Relaxed structures: ZrPt2Se6

Biaxial strain was applied to ZrPt2Se6 in the (001) plane. Positive strain is tensile. Indices refer to the conventional cell of the ordered crystal (C2/m). The atoms and the rest of the lattice relaxed, so that the only stress is the imposed one.

ZrPt2Se6 (C2/m), unstable to distortion according to a learned potential, relaxed in HSE06+D3 (VASP):
{"group": "C2/m", "cell": {"a": 14.026, "b": 3.721, "c": 8.219, "beta": 105.98}, "sites": [["Pt", "4i", 0.167, 0.5, 0.8278], ["Se", "4i", 0.023, 0.5, 0.2811], ["Se", "4i", 0.1546, 0, 0.023], ["Se", "4i", 0.1971, 0, 0.6403], ["Zr", "2c", 0, 0, 0.5]]}

ZrPt2Se6 (C2/m), unstable to distortion according to a learned potential, relaxed in rev-vdW-DF2 (VASP):
{"group": "C2/m", "cell": {"a": 13.698, "b": 3.763, "c": 8.133, "beta": 104.77}, "sites": [["Pt", "4i", 0.1666, 0.5, 0.8233], ["Se", "4i", 0.0291, 0.5, 0.2806], ["Se", "4i", 0.1501, 0, 0.0225], ["Se", "4i", 0.202, 0, 0.6329], ["Zr", "2c", 0, 0, 0.5]]}

ZrPt2Se6 (C2/m), unstable to distortion according to a learned potential, relaxed in r2SCAN+D3(BJ) (VASP):
{"group": "C2/m", "cell": {"a": 13.824, "b": 3.74, "c": 8.208, "beta": 105.18}, "sites": [["Pt", "4i", 0.1672, 0.5, 0.8268], ["Se", "4i", 0.0254, 0.5, 0.2815], ["Se", "4i", 0.152, 0, 0.0225], ["Se", "4i", 0.1996, 0, 0.6383], ["Zr", "2c", 0, 0, 0.5]]}

ZrPt2Se6 (C2/m), -2.4% biaxial strain in the (001) plane, relaxed in HSE06+D3 (VASP):
{"group": "C2/m", "cell": {"a": 13.716, "b": 3.631, "c": 8.439, "beta": 105.99}, "sites": [["Pt", "4i", 0.1675, 0.5, 0.8276], ["Se", "4i", 0.0266, 0.5, 0.2858], ["Se", "4i", 0.1511, 0, 0.0191], ["Se", "4i", 0.2009, 0, 0.6435], ["Zr", "2c", 0, 0, 0.5]]}

ZrPt2Se6 (C2/m), -2.4% biaxial strain in the (001) plane, relaxed in rev-vdW-DF2 (VASP):
{"group": "C2/m", "cell": {"a": 13.369, "b": 3.673, "c": 8.346, "beta": 104.39}, "sites": [["Pt", "4i", 0.1673, 0.5, 0.8235], ["Se", "4i", 0.0326, 0.5, 0.2845], ["Se", "4i", 0.1465, 0, 0.0193], ["Se", "4i", 0.2055, 0, 0.6356], ["Zr", "2c", 0, 0, 0.5]]}

ZrPt2Se6 (C2/m), -2.4% biaxial strain in the (001) plane, relaxed in r2SCAN+D3(BJ) (VASP):
{"group": "C2/m", "cell": {"a": 13.496, "b": 3.65, "c": 8.435, "beta": 105.02}, "sites": [["Pt", "4i", 0.1678, 0.5, 0.8269], ["Se", "4i", 0.0289, 0.5, 0.286], ["Se", "4i", 0.1483, 0, 0.0187], ["Se", "4i", 0.2033, 0, 0.6415], ["Zr", "2c", 0, 0, 0.5]]}

ZrPt2Se6 (C2/m), -1.2% biaxial strain in the (001) plane, relaxed in HSE06+D3 (VASP):
{"group": "C2/m", "cell": {"a": 13.884, "b": 3.676, "c": 8.335, "beta": 106.06}, "sites": [["Pt", "4i", 0.1672, 0.5, 0.8277], ["Se", "4i", 0.0248, 0.5, 0.2837], ["Se", "4i", 0.153, 0, 0.0208], ["Se", "4i", 0.1989, 0, 0.6421], ["Zr", "2c", 0, 0, 0.5]]}

ZrPt2Se6 (C2/m), -1.2% biaxial strain in the (001) plane, relaxed in rev-vdW-DF2 (VASP):
{"group": "C2/m", "cell": {"a": 13.533, "b": 3.718, "c": 8.243, "beta": 104.61}, "sites": [["Pt", "4i", 0.167, 0.5, 0.8234], ["Se", "4i", 0.0309, 0.5, 0.2827], ["Se", "4i", 0.1482, 0, 0.0207], ["Se", "4i", 0.2038, 0, 0.6344], ["Zr", "2c", 0, 0, 0.5]]}

ZrPt2Se6 (C2/m), -1.2% biaxial strain in the (001) plane, relaxed in r2SCAN+D3(BJ) (VASP):
{"group": "C2/m", "cell": {"a": 13.661, "b": 3.695, "c": 8.326, "beta": 105.15}, "sites": [["Pt", "4i", 0.1675, 0.5, 0.8269], ["Se", "4i", 0.0272, 0.5, 0.284], ["Se", "4i", 0.1502, 0, 0.0204], ["Se", "4i", 0.2015, 0, 0.6402], ["Zr", "2c", 0, 0, 0.5]]}

ZrPt2Se6 (C2/m), +1.2% biaxial strain in the (001) plane, relaxed in HSE06+D3 (VASP):
{"group": "C2/m", "cell": {"a": 14.218, "b": 3.765, "c": 8.081, "beta": 105.85}, "sites": [["Pt", "4i", 0.1667, 0.5, 0.8281], ["Se", "4i", 0.0206, 0.5, 0.2774], ["Se", "4i", 0.1567, 0, 0.0261], ["Se", "4i", 0.1947, 0, 0.6376], ["Zr", "2c", 0, 0, 0.5]]}

ZrPt2Se6 (C2/m), +1.2% biaxial strain in the (001) plane, relaxed in rev-vdW-DF2 (VASP):
{"group": "C2/m", "cell": {"a": 13.861, "b": 3.808, "c": 8.019, "beta": 104.85}, "sites": [["Pt", "4i", 0.1663, 0.5, 0.8233], ["Se", "4i", 0.0272, 0.5, 0.2781], ["Se", "4i", 0.1519, 0, 0.0248], ["Se", "4i", 0.2001, 0, 0.6311], ["Zr", "2c", 0, 0, 0.5]]}

ZrPt2Se6 (C2/m), +1.2% biaxial strain in the (001) plane, relaxed in r2SCAN+D3(BJ) (VASP):
{"group": "C2/m", "cell": {"a": 13.992, "b": 3.785, "c": 8.081, "beta": 105.14}, "sites": [["Pt", "4i", 0.167, 0.5, 0.8269], ["Se", "4i", 0.0234, 0.5, 0.2785], ["Se", "4i", 0.1539, 0, 0.0252], ["Se", "4i", 0.1975, 0, 0.6359], ["Zr", "2c", 0, 0, 0.5]]}

ZrPt2Se6 (C2/m), +2.4% biaxial strain in the (001) plane, relaxed in HSE06+D3 (VASP):
{"group": "C2/m", "cell": {"a": 14.385, "b": 3.81, "c": 7.952, "beta": 105.73}, "sites": [["Pt", "4i", 0.1666, 0.5, 0.8283], ["Se", "4i", 0.0185, 0.5, 0.274], ["Se", "4i", 0.1586, 0, 0.0291], ["Se", "4i", 0.1925, 0, 0.6351], ["Zr", "2c", 0, 0, 0.5]]}

ZrPt2Se6 (C2/m), +2.4% biaxial strain in the (001) plane, relaxed in rev-vdW-DF2 (VASP):
{"group": "C2/m", "cell": {"a": 14.024, "b": 3.853, "c": 7.902, "beta": 104.87}, "sites": [["Pt", "4i", 0.166, 0.5, 0.8234], ["Se", "4i", 0.0252, 0.5, 0.2753], ["Se", "4i", 0.1537, 0, 0.0273], ["Se", "4i", 0.1981, 0, 0.629], ["Zr", "2c", 0, 0, 0.5]]}

ZrPt2Se6 (C2/m), +2.4% biaxial strain in the (001) plane, relaxed in r2SCAN+D3(BJ) (VASP):
{"group": "C2/m", "cell": {"a": 14.157, "b": 3.83, "c": 7.95, "beta": 105.04}, "sites": [["Pt", "4i", 0.1667, 0.5, 0.827], ["Se", "4i", 0.0214, 0.5, 0.2751], ["Se", "4i", 0.1558, 0, 0.0282], ["Se", "4i", 0.1954, 0, 0.6333], ["Zr", "2c", 0, 0, 0.5]]}

ZrPt2Se6 (C2/m), +2.4% biaxial strain in the (001) plane, other dimensions held, relaxed in HSE06+D3 (VASP):
{"group": "C2/m", "cell": {"a": 14.388, "b": 3.81, "c": 8.227, "beta": 106.33}, "sites": [["Pt", "4i", 0.167, 0.5, 0.83], ["Se", "4i", 0.0187, 0.5, 0.2811], ["Se", "4i", 0.1579, 0, 0.0237], ["Se", "4i", 0.1929, 0, 0.6434], ["Zr", "2c", 0, 0, 0.5]]}

ZrPt2Se6 (C2/m), +2.4% biaxial strain in the (001) plane, other dimensions held, relaxed in rev-vdW-DF2 (VASP):
{"group": "C2/m", "cell": {"a": 14.026, "b": 3.853, "c": 8.146, "beta": 105.1}, "sites": [["Pt", "4i", 0.1666, 0.5, 0.8255], ["Se", "4i", 0.025, 0.5, 0.281], ["Se", "4i", 0.1533, 0, 0.0231], ["Se", "4i", 0.1981, 0, 0.6362], ["Zr", "2c", 0, 0, 0.5]]}

ZrPt2Se6 (C2/m), +2.4% biaxial strain in the (001) plane, other dimensions held, relaxed in r2SCAN+D3(BJ) (VASP):
{"group": "C2/m", "cell": {"a": 14.159, "b": 3.83, "c": 8.221, "beta": 105.52}, "sites": [["Pt", "4i", 0.1672, 0.5, 0.829], ["Se", "4i", 0.0214, 0.5, 0.2817], ["Se", "4i", 0.1552, 0, 0.0231], ["Se", "4i", 0.1957, 0, 0.6413], ["Zr", "2c", 0, 0, 0.5]]}
